Relaxed structures: Ge3N4

In Ge3N4, one N atom in 16 was replaced by C or S. All runs used one cell of 28 atoms, in which the atoms and the lattice relaxed.

C substituting for N in Ge3N4 (Fd-3m), 1 in 16, spin-polarized, relaxed in PBE:
28
Lattice="4.1808 -0.0177 4.1808 4.1521 0 -4.1521 -0.0177 8.3566 -0.0177" pbc="T T T"
N 3.031 5.28 -3.051
N 5.268 1.118 -1.084
N 1.101 5.28 -1.121
N 3.052 7.242 -1.1
Ge 5.196 3.125 -1.027
N 3.181 3.2 -0.971
N 5.131 5.127 -0.95
Ge 3.116 5.214 -1.036
Ge 4.174 0.004 0.022
Ge -0.008 4.169 -0.008
Ge 1.032 1.041 1.032
N 7.338 0.979 0.988
Ge 3.125 3.125 1.044
N 5.135 3.189 0.983
N 3.202 5.127 0.979
Ge 7.274 7.303 1.036
C 0.971 7.378 0.971
N 3.068 1.118 1.116
N 1.109 3.055 1.109
Ge 5.205 5.188 1.053
N 5.272 7.222 1.12
Ge 6.244 2.084 2.092
Ge 2.082 6.24 2.082
Ge 3.13 1.041 3.13
N 3.057 3.053 3.057
Ge 5.188 7.303 3.122
N 5.14 0.979 3.186
N 3.181 7.368 3.181

S substituting for N in Ge3N4 (Fd-3m), 1 in 16, relaxed in PBE:
28
Lattice="4.2108 0.015 4.2108 4.2357 0 -4.2357 0.0152 8.4753 0.0152" pbc="T T T"
Ge 2.132 2.118 -2.103
N 5.329 1.186 -1.171
N 3.065 7.379 -1.17
Ge 3.169 5.311 -1.067
N 3.236 3.248 -1
Ge 5.264 3.174 -1.049
N 5.192 5.16 -0.921
Ge 4.16 0.065 -0.076
N 7.446 1.023 0.946
Ge 1.007 1.248 1.007
Ge 3.187 3.174 1.028
N 5.23 3.208 0.994
N 3.315 5.16 0.956
Ge 7.266 7.485 1.03
N 3.065 1.186 1.093
N 1.106 3.189 1.106
Ge 5.296 5.208 1.061
N 7.286 5.405 1.114
N 5.291 7.394 1.056
S 1.163 7.354 1.163
Ge 2.462 6.002 2.462
Ge 5.266 7.485 3.031
Ge 3.13 1.102 3.13
N 3.072 3.113 3.072
N 5.35 5.405 3.05
N 5.182 1.023 3.211
N 3.305 7.553 3.305
Ge 4.173 4.313 4.173
